Crystal record: TbNi3Ga2 (P6/mmm)

The starting structure is Materials Project mp-1189127.

Method
VASP relaxed the atoms and the lattice in PBE, with PBE PAW potentials (Ni_pv, Ga_d, Tb_3), a 520 eV cutoff, Gaussian smearing of 0.1 eV and 4×4×7 k-points along the computed cell's own vectors. The spins are collinear and spin–orbit coupling is left out, so no moment has an orbital part. An atom's moment is the part within a sphere round it, so the atoms' moments needn't add up to the cell's.

Computing times, on virtual CPUs of a shared server
Method | k-points | Work | Runs | Total CPU time
PBE (VASP) | 4×4×7 | 1 cell of 18 atoms, relaxed | 4 | 3 h
A total includes any relaxation, mostly from another method's geometry, and further runs for band edges, spin states, other properties or references, whose cells and meshes can differ.

The 4f electrons of Tb are frozen in the core, as in Tb³⁺, so no computed moment includes theirs. By Hund's rules the free ion has 9 μB, from spin and orbit together, and a crystal's field can lower that. The PBE formation energy is against the pure elements, each relaxed by the same method, and has no fitted corrections. In a test on known compounds, such values lay typically 0.05 eV per atom from measured enthalpies, and over 0.18 in one case of ten. It doesn't show whether the crystal is stable against other compounds.

Results
Property | Method and value
Net spin moment of the 18-atom cell, without the 4f electrons of Tb | PBE gives 0.00 μB
Formation energy | PBE gives −0.548 eV/atom
Volume | PBE gives 15.06 Å³ per atom

In PBE the state given has no atom with a moment of 0.1 μB or more, and no gap or one of under 0.1 eV. Its spins started with sizes of 1.5 μB on Ni. The crystal was first relaxed from a start with parallel spins, and two other patterns of signs were then tried at that geometry. Both ended with much the same moments as the first. An order that wasn't tried may lie lower. The relaxation kept the symmetry of the atoms and their starting spins. Any distortions of under 0.02 Å were then averaged out. The crystal started in the space group Cmmm and ended in P6/mmm.

Structure
The crystal is hexagonal, P6/mmm (No. 191), with a = 8.914 Å, c = 3.940 Å. These and the sites are of the conventional cell, and the computed one has 18 atoms.

Element | Site | Position | Spin moment in PBE, without the 4f electrons of Tb (μB)
Ni | 3f | 0, 1/2, 0 | 0.00
Ni | 6l | 0.1802, 0.3604, 0 | 0.00
Ga | 6k | 0, 0.3156, 1/2 | 0.00
Tb | 1a | 0, 0, 0 | 0.00
Tb | 2d | 1/3, 2/3, 1/2 | 0.00

Experiment
The measured lattice constant a is 8.7018 Å at 30 K (Schobinger-Papamantellos et al., 1997), while PBE gives 8.914 Å. The measured lattice constant c is 4.1172 Å at 30 K (Schobinger-Papamantellos et al., 1997), while PBE gives 3.940 Å. The measured ordered moment of Tb is 8.3 μB at 2 K (Schobinger-Papamantellos et al., 1997; it includes the orbital moment).